Crystal record: Pd10ZnIn (C2/m)

Pd10ZnIn was built from Pd5Zn (C2/m) by replacing 50% of the Zn by Hg in an ordered pattern, then replacing Hg by In.

How was it computed?
The DFT code relaxed the cell in r2SCAN, with the DFT code's soft PAW datasets, plane waves to 500 eV, Gaussian smearing of 0.1 eV. A copy was also relaxed with the hybrid HSE06, PBEsol and the machine-learned potential MACE-MPA-0.

Computing times, on virtual CPUs of a shared Intel Xeon server
Method | k-points | One run
r2SCAN | 7×5×5 | 3.4 min on 1 CPU
PBEsol | 7×5×5 | 1.9 min on 1 CPU
r2SCAN+SOC | 7×5×5 | 2.7 min on 4 CPUs
HSE06 | 7×5×5 | 2.9 min on 8 CPUs
HISS | 7×5×5 | 3.5 min on 8 CPUs
MACE-MPA-0 | n/a | under 1 s on 1 CPU
One run is the wall time to compute the 12-atom cell from scratch, at fixed geometry with those k-points, plus any analysis of its bands, orbitals and charges, which differs between methods.

HSE06 tends to make a metal's bands too wide and its moments too large, so a GGA is often nearer to measurement. The density of states is a broadened average over interpolated bands, and can be 20% or more from the value at the Fermi level itself.

Where are the atoms?
The crystal is monoclinic (C2/m). Its primitive cell in POSCAR format:
Pd10ZnIn
1.0
4.8172 0 0.0087
-0.7849 -4.1602 -4.5288
-0.7849 4.1602 -4.5288
In Zn Pd
1 1 10
Direct
0.25 0.75 0.75
0.75 0.25 0.25
0.9938 0.0035 0.0035
0.5062 0.4965 0.4965
0.5003 0.1689 0.8373
0.9997 0.6627 0.3311
0.5003 0.8373 0.1689
0.9997 0.3311 0.6627
0.25 0.0869 0.4131
0.75 0.5799 0.9201
0.25 0.4131 0.0869
0.75 0.9201 0.5799

What does the calculation predict?
Property | r2SCAN | HSE06 | PBEsol | MACE-MPA-0
Formation energy (eV/atom) | −0.297 | −0.388 | −0.273 | −0.264
Volume per atom (Å³) | 15.12 | 15.19 | 14.78 | 15.68
Bulk modulus (GPa) | n/a | n/a | 188 | 145
Density of states within 0.4 eV of E_F (states/eV per atom) | 0.99 | 0.73 | 1.04 | n/a
Shear modulus (GPa) | n/a | n/a | 55 | 44
Debye temperature from elasticity (K) | n/a | n/a | 298 | 267

It has no band gap in r2SCAN, and the states at the Fermi level are mainly Pd d. It has none in HSE06 or HISS either.

What is known of its stability?
At 0 K, r2SCAN finds no imaginary vibration at the zone centre.